Relaxed structures: BiGaF6

In BiGaF6, every Ga atom was replaced by Al or Y. Each began in the structure of BiGaF6, and the atoms and the lattice relaxed within its symmetry.

BiGaF6 (R-3), relaxed in r2SCAN (our DFT code):
{"group": "R-3", "cell": {"a": 5.265, "c": 14.528}, "sites": [["Bi", "3a", 0, 0, 0], ["F", "18f", 0.0048, 0.7102, 0.5758], ["Ga", "3b", 0, 0, 0.5]]}

BiGaF6 (R-3), relaxed in r2SCAN+D3(BJ)-ATM (our DFT code):
{"group": "R-3", "cell": {"a": 5.197, "c": 14.534}, "sites": [["Bi", "3a", 0, 0, 0], ["F", "18f", 0.0042, 0.2976, 0.4241], ["Ga", "3b", 0, 0, 0.5]]}

BiGaF6 (R-3), relaxed in optB88-vdW (CP2K):
{"group": "R-3", "cell": {"a": 5.208, "c": 14.685}, "sites": [["Bi", "3a", 0, 0, 0], ["F", "18f", 0.0213, 0.3108, 0.4237], ["Ga", "3b", 0, 0, 0.5]]}

BiAlF6 (R-3), relaxed in optB88-vdW (CP2K):
{"group": "R-3", "cell": {"a": 5.157, "c": 14.286}, "sites": [["Al", "3b", 0, 0, 0.5], ["Bi", "3a", 0, 0, 0], ["F", "18f", 0.0178, 0.2974, 0.4259]]}

BiYF6 (Fm-3m), relaxed in PBEsol (our DFT code):
{"group": "Fm-3m", "cell": {"a": 8.855}, "sites": [["Bi", "4a", 0, 0, 0], ["F", "24e", 0, 0, 0.2554], ["Y", "4b", 0, 0, 0.5]]}

BiYF6 (started in Fm-3m), relaxed in LDA (GPAW):
{"group": "R-3m", "cell": {"a": 6.175, "c": 15.124}, "sites": [["Bi", "3a", 0, 0, 0], ["F", "18h", 0.0076, 0.5038, 0.2481], ["Y", "3b", 0, 0, 0.5]]}

BiYF6 (Fm-3m), relaxed in r2SCAN+D3(BJ)-ATM (our DFT code):
{"group": "Fm-3m", "cell": {"a": 8.871}, "sites": [["Bi", "4a", 0, 0, 0], ["F", "24e", 0, 0, 0.255], ["Y", "4b", 0, 0, 0.5]]}

BiYF6 (started in Fm-3m), relaxed in optB88-vdW (CP2K):
{"group": "R-3m", "cell": {"a": 6.341, "c": 15.509}, "sites": [["Bi", "3a", 0, 0, 0], ["F", "18h", 0.0091, 0.5046, 0.2476], ["Y", "3b", 0, 0, 0.5]]}

BiAlF6 (R-3), held on the lattice of BiGaF6, relaxed in r2SCAN (our DFT code):
{"group": "R-3", "cell": {"a": 5.265, "c": 14.529}, "sites": [["Al", "3b", 0, 0, 0.5], ["Bi", "3a", 0, 0, 0], ["F", "18f", 0.0232, 0.2906, 0.573]]}

BiAlF6 (R-3), held on the lattice of BiGaF6, relaxed in PBEsol (our DFT code):
{"group": "R-3", "cell": {"a": 5.419, "c": 14.428}, "sites": [["Al", "3b", 0, 0, 0.5], ["Bi", "3a", 0, 0, 0], ["F", "18f", 0.0395, 0.42, 0.2401]]}

BiAlF6 (R-3), held on the lattice of BiGaF6, relaxed in LDA (GPAW):
{"group": "R-3", "cell": {"a": 5.065, "c": 14.485}, "sites": [["Al", "3b", 0, 0, 0.5], ["Bi", "3a", 0, 0, 0], ["F", "18f", 0.0013, 0.7114, 0.5733]]}

BiAlF6 (R-3), held on the lattice of BiGaF6, relaxed in optB88-vdW (CP2K):
{"group": "R-3", "cell": {"a": 5.204, "c": 14.694}, "sites": [["Al", "3b", 0, 0, 0.5], ["Bi", "3a", 0, 0, 0], ["F", "18f", 0.0028, 0.7163, 0.4267]]}
